Relaxed structures: TaSiC2

The amount of N in TaSiC2 was varied, by putting it in place of one C atom (next to 3 Si and 1 Ta) in cells of 32 and 8 atoms. In each cell the atoms and the lattice relaxed.

N substituting for C (next to 3 Si and 1 Ta) in TaSiC2 (P63mc), 6.25% N, relaxed in PBEsol (VASP):
{"group": "P3m1", "cell": {"a": 6.343, "c": 11.115}, "sites": [["C", "1b", "1/3", "2/3", 0.2392], ["C", "1c", "2/3", "1/3", 0.0142], ["C", "1c", "2/3", "1/3", 0.514], ["C", "3d", 0.1639, 0.3277, 0.0157], ["C", "3d", 0.1665, 0.3329, 0.516], ["C", "3d", 0.3338, 0.1669, 0.2396], ["C", "3d", 0.5008, 0.0017, 0.7396], ["N", "1a", 0, 0, 0.7333], ["Si", "1c", "2/3", "1/3", 0.1888], ["Si", "1c", "2/3", "1/3", 0.6875], ["Si", "3d", 0.1665, 0.3329, 0.1897], ["Si", "3d", 0.1684, 0.3369, 0.6862], ["Ta", "1a", 0, 0, 0.9314], ["Ta", "1b", "1/3", "2/3", 0.4336], ["Ta", "3d", 0.0023, 0.5011, 0.9353], ["Ta", "3d", 0.3331, 0.1665, 0.4334]]}

N substituting for C (next to 3 Si and 1 Ta) in TaSiC2 (P63mc), 25% N, relaxed in PBEsol (VASP):
8
Lattice="3.124 0 0 -1.562 2.7054 0 0 0 11.2561" pbc="T T T"
C 0 0 0.205
Si 0 0 2.147
C 0 1.804 2.698
Ta 0 1.804 4.852
C 0 0 5.872
Si 0 0 7.674
N 1.562 0.902 8.272
Ta 1.562 0.902 10.513
